Monoclinic ScMn8Al4 from first principles

The starting structure is that of DyCr4Al8 (I4/mmm), with Cr replaced by Mn, Dy replaced by Sc, and the Al on one of its sites replaced by Mn.

Method
VASP relaxed the atoms and the lattice in PBE, with PBE PAW potentials (Al, Sc_sv, Mn_pv), a 520 eV cutoff, Gaussian smearing of 0.1 eV and 5×5×3 k-points along the computed cell's own vectors. The spins are collinear and spin–orbit coupling is left out, so no moment has an orbital part. An atom's moment is the part within a sphere round it, so the atoms' moments needn't add up to the cell's. In a test, such moments on V to Ni lay typically 0.2 to 0.4 μB from measured ordered moments. In a test, a search of spin orders like the one below ended with antiparallel spins for three in four known antiferromagnets, and with parallel ones for seven in eight ferromagnets.

Computing times, on virtual CPUs of a shared Intel Xeon server
Method | k-points | Work | Runs | Total CPU time
PBE (VASP) | 5×5×3 | 1 cell of 26 atoms, relaxed | 12 | 16 h
A total includes any relaxation, mostly from another method's geometry, and further runs for band edges, spin states, other properties or references, whose cells and meshes can differ.

The relaxed crystal lies within 0.1 Å of the higher symmetry I4/mmm. In a test of crystals so near a higher symmetry, about one in twenty had stopped over 1 meV per atom short of its minimum. The PBE formation energy is against the pure elements, each relaxed by the same method, and has no fitted corrections. In a test on known compounds, such values lay typically 0.05 eV per atom from measured enthalpies, and over 0.18 in one case of ten. It doesn't show whether the crystal is stable against other compounds.

Results
Net spin moment of the 26-atom cell: PBE gives 0.00 μB
Formation energy: PBE gives −0.169 eV/atom
Volume: PBE gives 13.26 Å³ per atom

In PBE the state given has antiparallel spins that cancel, and no gap or one of under 0.1 eV. Its spins started with sizes of 4 μB on some of the Mn. The cell was doubled to hold this order. The crystal was first relaxed from a start with parallel spins, and two other patterns of signs were then tried at that geometry. The lower lay 24 meV per atom of Mn below the first state, so it was relaxed in its turn and is the one given. The first had parallel spins, with a net moment of 4.93 μB for this cell. An order that wasn't tried may lie lower. The relaxation kept the symmetry of the atoms and their starting spins. Any distortions of under 0.02 Å were then averaged out. The crystal started in the space group I4/mmm and ended in C2. That change may belong to this one state at 0 K, and need not be seen in a sample.

Structure
The crystal is monoclinic (C2). Its 26-atom cell in JSON:
{"lattice_angstrom": [[4.3001, -4.3021, -2.3275], [-4.3001, -4.3021, 2.3275], [-0.0045, 0.0, -9.3186]], "species": ["Al", "Al", "Al", "Al", "Al", "Al", "Al", "Al", "Sc", "Sc", "Mn", "Mn", "Mn", "Mn", "Mn", "Mn", "Mn", "Mn", "Mn", "Mn", "Mn", "Mn", "Mn", "Mn", "Mn", "Mn"], "fractional": [[0.2248, 0.2248, 0.75], [0.2236, 0.7736, 0.6364], [0.7753, 0.7753, 0.75], [0.7736, 0.2236, 0.8636], [0.2248, 0.2248, 0.25], [0.2236, 0.7736, 0.1364], [0.7753, 0.7753, 0.25], [0.7736, 0.2236, 0.3636], [0.9999, 0.9999, 0.0], [0.9999, 0.9999, 0.5], [0.363, 0.363, 0.0], [0.3658, 0.6367, 0.8155], [0.6367, 0.3658, 0.6845], [0.6333, 0.6333, 0.0], [0.9988, 0.5039, 0.9969], [0.9993, 0.5018, 0.7537], [0.5039, 0.9988, 0.0031], [0.5018, 0.9993, 0.7463], [0.363, 0.363, 0.5], [0.3658, 0.6367, 0.3155], [0.6367, 0.3658, 0.1845], [0.6333, 0.6333, 0.5], [0.9988, 0.5039, 0.4969], [0.9993, 0.5018, 0.2537], [0.5039, 0.9988, 0.5031], [0.5018, 0.9993, 0.2463]]}

Spin moments in μB, in the same order of atoms:
PBE: 0.00 0.01 0.00 −0.01 0.00 −0.01 0.00 0.01 −0.06 0.06 2.08 2.15 −2.15 −2.17 0.84 −0.67 0.84 0.67 −2.08 −2.15 2.15 2.17 −0.84 0.67 −0.84 −0.67